Relaxed structures: Ag9Zn2Ga

One point defect at a time was put into Ag9Zn2Ga: Zn vacancy; Zn-on-Ag antisite (site 4 of 4). The perfect cell has 24 atoms. Its lattice was held, and the atoms relaxed.

Ag9Zn2Ga (P4/mmm), relaxed in r2SCAN:
{"group": "P4/mmm", "cell": {"a": 4.085, "c": 11.952}, "sites": [["Ag", "1a", 0, 0, 0], ["Ag", "2e", 0, 0.5, 0.5], ["Ag", "2g", 0, 0, 0.3342], ["Ag", "4i", 0, 0.5, 0.1685], ["Ga", "1c", 0.5, 0.5, 0], ["Zn", "2h", 0.5, 0.5, 0.3344]]}

Ag9Zn2Ga (P4/mmm), relaxed in PBEsol:
{"group": "P4/mmm", "cell": {"a": 4.044, "c": 11.828}, "sites": [["Ag", "1a", 0, 0, 0], ["Ag", "2e", 0, 0.5, 0.5], ["Ag", "2g", 0, 0, 0.3342], ["Ag", "4i", 0, 0.5, 0.1683], ["Ga", "1c", 0.5, 0.5, 0], ["Zn", "2h", 0.5, 0.5, 0.3344]]}

Ag9Zn2Ga (P4/mmm), relaxed in r2SCAN+D4:
{"group": "P4/mmm", "cell": {"a": 4.065, "c": 11.895}, "sites": [["Ag", "1a", 0, 0, 0], ["Ag", "2e", 0, 0.5, 0.5], ["Ag", "2g", 0, 0, 0.3342], ["Ag", "4i", 0, 0.5, 0.1685], ["Ga", "1c", 0.5, 0.5, 0], ["Zn", "2h", 0.5, 0.5, 0.3344]]}

A neutral Zn vacancy in Ag9Zn2Ga (P4/mmm), 24-atom cell, relaxed in r2SCAN:
{"group": "I4mm", "cell": {"a": 5.778, "c": 23.905}, "sites": [["Ag", "4b", 0, 0.5, 0.1681], ["Ag", "4b", 0, 0.5, 0.3328], ["Ag", "4b", 0, 0.5, 0.4992], ["Ag", "8c", 0.2493, 0.2493, 0.2512], ["Ag", "8c", 0.2494, 0.2494, 0.5843], ["Ag", "8c", 0.2495, 0.2495, 0.4145], ["Ga", "2a", 0, 0, 0.0009], ["Ga", "2a", 0, 0, 0.4968], ["Zn", "2a", 0, 0, 0.1692], ["Zn", "2a", 0, 0, 0.6672], ["Zn", "2a", 0, 0, 0.8328]]}

A neutral Zn vacancy in Ag9Zn2Ga (P4/mmm), 24-atom cell, relaxed in PBEsol:
{"group": "I4mm", "cell": {"a": 5.719, "c": 23.656}, "sites": [["Ag", "4b", 0, 0.5, 0.1681], ["Ag", "4b", 0, 0.5, 0.3328], ["Ag", "4b", 0, 0.5, 0.4992], ["Ag", "8c", 0.2491, 0.2491, 0.2512], ["Ag", "8c", 0.2492, 0.2492, 0.4146], ["Ag", "8c", 0.2495, 0.2495, 0.5842], ["Ga", "2a", 0, 0, 0.0002], ["Ga", "2a", 0, 0, 0.4973], ["Zn", "2a", 0, 0, 0.169], ["Zn", "2a", 0, 0, 0.6676], ["Zn", "2a", 0, 0, 0.8328]]}

A neutral Zn vacancy in Ag9Zn2Ga (P4/mmm), 24-atom cell, relaxed in r2SCAN+D4:
{"group": "I4mm", "cell": {"a": 5.749, "c": 23.79}, "sites": [["Ag", "4b", 0, 0.5, 0.1681], ["Ag", "4b", 0, 0.5, 0.3328], ["Ag", "4b", 0, 0.5, 0.4992], ["Ag", "8c", 0.249, 0.249, 0.2513], ["Ag", "8c", 0.2492, 0.2492, 0.4145], ["Ag", "8c", 0.2495, 0.2495, 0.5843], ["Ga", "2a", 0, 0, 0.0006], ["Ga", "2a", 0, 0, 0.497], ["Zn", "2a", 0, 0, 0.1691], ["Zn", "2a", 0, 0, 0.6673], ["Zn", "2a", 0, 0, 0.8328]]}

A neutral Zn-on-Ag antisite (site 4 of 4) in Ag9Zn2Ga (P4/mmm), 24-atom cell, relaxed in r2SCAN:
24
Lattice="4.0853 4.0853 0 4.0853 -4.0853 0 0 -4.0853 -11.9523" pbc="T T T"
Ag 4.085 -8.126 -11.912
Ag 4.085 -4.13 -11.912
Ga 2.054 -2.043 -11.936
Ga 6.116 -2.043 -11.936
Zn 4.085 -6.128 -9.951
Ag 2.043 -4.085 -9.939
Ag 6.128 -4.085 -9.939
Ag 4.085 -2.043 -9.914
Ag 4.085 -4.175 -7.998
Zn 2.059 -2.043 -7.964
Zn 6.111 -2.043 -7.964
Ag 4.085 0.09 -7.998
Ag 2.043 -4.085 -6.001
Ag 6.128 -4.085 -6.001
Ag 4.085 -2.043 -6.037
Ag 4.085 2.043 -5.93
Ag 4.085 -4.065 -3.995
Zn 2.048 -2.043 -4.002
Zn 6.123 -2.043 -4.002
Ag 4.085 -0.021 -3.995
Ag 4.085 -2.043 -2.015
Ag 2.043 0 -1.995
Ag 6.128 0 -1.995
Ag 4.085 2.043 -1.999

A neutral Zn-on-Ag antisite (site 4 of 4) in Ag9Zn2Ga (P4/mmm), 24-atom cell, relaxed in PBEsol:
24
Lattice="4.0437 4.0437 0 4.0437 -4.0437 0 0 -4.0437 -11.8278" pbc="T T T"
Ag 4.044 -8.031 -11.79
Ag 4.044 -4.1 -11.79
Ga 2.047 -2.022 -11.822
Ga 6.04 -2.022 -11.822
Zn 4.044 -6.066 -9.834
Ag 2.022 -4.044 -9.839
Ag 6.066 -4.044 -9.839
Ag 4.044 -2.022 -9.826
Ag 4.044 -4.12 -7.913
Zn 2.047 -2.022 -7.876
Zn 6.041 -2.022 -7.876
Ag 4.044 0.077 -7.913
Ag 4.044 -2.022 -5.956
Ag 2.022 -4.044 -5.937
Ag 6.066 -4.044 -5.937
Ag 4.044 2.022 -5.88
Ag 4.044 -4.031 -3.952
Zn 2.025 -2.022 -3.96
Zn 6.062 -2.022 -3.96
Ag 4.044 -0.013 -3.952
Ag 4.044 -2.022 -1.997
Ag 2.022 0 -1.972
Ag 6.066 0 -1.972
Ag 4.044 2.022 -1.974

A neutral Zn-on-Ag antisite (site 4 of 4) in Ag9Zn2Ga (P4/mmm), 24-atom cell, relaxed in r2SCAN+D4:
24
Lattice="4.0651 4.0651 0 4.0651 -4.0651 0 0 -4.0651 -11.8952" pbc="T T T"
Ag 4.065 -8.087 -11.856
Ag 4.065 -4.108 -11.856
Ga 2.044 -2.033 -11.878
Ga 6.087 -2.033 -11.878
Zn 4.065 -6.098 -9.906
Ag 2.033 -4.065 -9.892
Ag 6.098 -4.065 -9.892
Ag 4.065 -2.033 -9.867
Ag 4.065 -4.155 -7.96
Ag 4.065 0.09 -7.96
Zn 2.048 -2.033 -7.927
Zn 6.082 -2.033 -7.927
Ag 2.033 -4.065 -5.972
Ag 6.098 -4.065 -5.972
Ag 4.065 -2.033 -6.009
Ag 4.065 2.033 -5.901
Ag 4.065 -4.044 -3.976
Zn 2.038 -2.033 -3.982
Zn 6.092 -2.033 -3.982
Ag 4.065 -0.021 -3.976
Ag 4.065 -2.033 -2.003
Ag 2.033 0 -1.985
Ag 6.098 0 -1.985
Ag 4.065 2.033 -1.989
